Relaxed structures: CsCu2P

Hydrostatic pressure was applied to CsCu2P. The atoms and the lattice relaxed at each pressure.

CsCu2P (I41/amd), unstable to distortion according to a learned potential, relaxed in HSE06 (VASP):
{"group": "I4_1/amd", "origin": 2, "cell": {"a": 7.638, "c": 8.445}, "sites": [["Cs", "4a", 0, 0.25, 0.875], ["Cu", "8d", 0, 0, 0.5], ["P", "4b", 0, 0.25, 0.375]]}

CsCu2P (I41/amd), unstable to distortion according to a learned potential, relaxed in WC (SIESTA):
{"group": "I4_1/amd", "origin": 2, "cell": {"a": 7.656, "c": 7.9}, "sites": [["Cs", "4a", 0, 0.25, 0.875], ["Cu", "8d", 0, 0, 0.5], ["P", "4b", 0, 0.25, 0.375]]}

CsCu2P (I41/amd), at 0.5 GPa, relaxed in HSE06 (VASP):
{"group": "I4_1/amd", "origin": 2, "cell": {"a": 7.638, "c": 8.322}, "sites": [["Cs", "4a", 0, 0.25, 0.875], ["Cu", "8d", 0, 0, 0.5], ["P", "4b", 0, 0.25, 0.375]]}

CsCu2P (I41/amd), at 0.5 GPa, relaxed in PBEsol (VASP):
{"group": "I4_1/amd", "origin": 2, "cell": {"a": 7.557, "c": 8.117}, "sites": [["Cs", "4a", 0, 0.25, 0.875], ["Cu", "8d", 0, 0, 0.5], ["P", "4b", 0, 0.25, 0.375]]}

CsCu2P (I41/amd), at 0.5 GPa, relaxed in r2SCAN (VASP):
{"group": "I4_1/amd", "origin": 2, "cell": {"a": 7.514, "c": 8.375}, "sites": [["Cs", "4a", 0, 0.25, 0.875], ["Cu", "8d", 0, 0, 0.5], ["P", "4b", 0, 0.25, 0.375]]}

CsCu2P (I41/amd), at 0.5 GPa, relaxed in WC (SIESTA):
{"group": "I4_1/amd", "origin": 2, "cell": {"a": 7.647, "c": 7.82}, "sites": [["Cs", "4a", 0, 0.25, 0.875], ["Cu", "8d", 0, 0, 0.5], ["P", "4b", 0, 0.25, 0.375]]}

CsCu2P (I41/amd), at 1 GPa, relaxed in HSE06 (VASP):
{"group": "I4_1/amd", "origin": 2, "cell": {"a": 7.637, "c": 8.27}, "sites": [["Cs", "4a", 0, 0.25, 0.875], ["Cu", "8d", 0, 0, 0.5], ["P", "4b", 0, 0.25, 0.375]]}

CsCu2P (I41/amd), at 1 GPa, relaxed in PBEsol (VASP):
{"group": "I4_1/amd", "origin": 2, "cell": {"a": 7.555, "c": 8.011}, "sites": [["Cs", "4a", 0, 0.25, 0.875], ["Cu", "8d", 0, 0, 0.5], ["P", "4b", 0, 0.25, 0.375]]}

CsCu2P (I41/amd), at 1 GPa, relaxed in r2SCAN (VASP):
{"group": "I4_1/amd", "origin": 2, "cell": {"a": 7.513, "c": 8.26}, "sites": [["Cs", "4a", 0, 0.25, 0.875], ["Cu", "8d", 0, 0, 0.5], ["P", "4b", 0, 0.25, 0.375]]}

CsCu2P (I41/amd), at 1 GPa, relaxed in WC (SIESTA):
{"group": "I4_1/amd", "origin": 2, "cell": {"a": 7.635, "c": 7.75}, "sites": [["Cs", "4a", 0, 0.25, 0.875], ["Cu", "8d", 0, 0, 0.5], ["P", "4b", 0, 0.25, 0.375]]}

CsCu2P (I41/amd), at 2 GPa, relaxed in HSE06 (VASP):
{"group": "I4_1/amd", "origin": 2, "cell": {"a": 7.626, "c": 8.087}, "sites": [["Cs", "4a", 0, 0.25, 0.875], ["Cu", "8d", 0, 0, 0.5], ["P", "4b", 0, 0.25, 0.375]]}

CsCu2P (I41/amd), at 2 GPa, relaxed in PBEsol (VASP):
{"group": "I4_1/amd", "origin": 2, "cell": {"a": 7.542, "c": 7.844}, "sites": [["Cs", "4a", 0, 0.25, 0.875], ["Cu", "8d", 0, 0, 0.5], ["P", "4b", 0, 0.25, 0.375]]}

CsCu2P (I41/amd), at 2 GPa, relaxed in r2SCAN (VASP):
{"group": "I4_1/amd", "origin": 2, "cell": {"a": 7.506, "c": 8.07}, "sites": [["Cs", "4a", 0, 0.25, 0.875], ["Cu", "8d", 0, 0, 0.5], ["P", "4b", 0, 0.25, 0.375]]}

CsCu2P (I41/amd), at 2 GPa, relaxed in WC (SIESTA):
{"group": "I4_1/amd", "origin": 2, "cell": {"a": 7.613, "c": 7.619}, "sites": [["Cs", "4a", 0, 0.25, 0.875], ["Cu", "8d", 0, 0, 0.5], ["P", "4b", 0, 0.25, 0.375]]}
